Relaxed structures: Ti2AlN

In Ti2AlN, every Al atom was replaced by Si, Ga or In. Each began in the structure of Ti2AlN, and the atoms and the lattice relaxed within its symmetry.

Ti2AlN (R3m), relaxed in rSCAN (VASP):
{"group": "R3m", "cell": {"a": 2.97, "c": 20.536}, "sites": [["Al", "3a", 0, 0, 0.4424], ["N", "3a", 0, 0, 0.6104], ["Ti", "3a", 0, 0, 0.0001], ["Ti", "3a", 0, 0, 0.2194]]}

Ti2SiN (R3m), relaxed in PBEsol (our DFT code):
{"group": "R3m", "cell": {"a": 2.938, "c": 19.298}, "sites": [["N", "3a", 0, 0, 0.3895], ["Si", "3a", 0, 0, 0.558], ["Ti", "3a", 0, 0, 0.7848], ["Ti", "3a", 0, 0, 0.9954]]}

Ti2SiN (R3m), relaxed in rSCAN (VASP):
{"group": "R3m", "cell": {"a": 2.961, "c": 19.359}, "sites": [["N", "3a", 0, 0, 0.3893], ["Si", "3a", 0, 0, 0.5581], ["Ti", "3a", 0, 0, 0.7854], ["Ti", "3a", 0, 0, 0.9949]]}

Ti2GaN (R3m), relaxed in rSCAN (VASP):
{"group": "R3m", "cell": {"a": 2.986, "c": 20.062}, "sites": [["Ga", "3a", 0, 0, 0.5578], ["N", "3a", 0, 0, 0.3893], ["Ti", "3a", 0, 0, 0.7815], ["Ti", "3a", 0, 0, 0.9991]]}

Ti2InN (R3m), relaxed in rSCAN (VASP):
{"group": "R3m", "cell": {"a": 3.062, "c": 21.155}, "sites": [["In", "3a", 0, 0, 0.5575], ["N", "3a", 0, 0, 0.3895], ["Ti", "3a", 0, 0, 0.0039], ["Ti", "3a", 0, 0, 0.7768]]}

Ti2GaN (R3m), held on the lattice of Ti2AlN, relaxed in r2SCAN (our DFT code):
{"group": "R3m", "cell": {"a": 2.968, "c": 20.567}, "sites": [["Ga", "3a", 0, 0, 0.4423], ["N", "3a", 0, 0, 0.6105], ["Ti", "3a", 0, 0, 0.0005], ["Ti", "3a", 0, 0, 0.219]]}

Ti2GaN (R3m), held on the lattice of Ti2AlN, relaxed in PBEsol (our DFT code):
{"group": "R3m", "cell": {"a": 2.955, "c": 20.431}, "sites": [["Ga", "3a", 0, 0, 0.4425], ["N", "3a", 0, 0, 0.6103], ["Ti", "3a", 0, 0, 0.0002], ["Ti", "3a", 0, 0, 0.2193]]}

Ti2GaN (R3m), held on the lattice of Ti2AlN, relaxed in rSCAN (VASP):
{"group": "R3m", "cell": {"a": 2.97, "c": 20.536}, "sites": [["Ga", "3a", 0, 0, 0.4422], ["N", "3a", 0, 0, 0.6106], ["Ti", "3a", 0, 0, 0.0006], ["Ti", "3a", 0, 0, 0.2189]]}
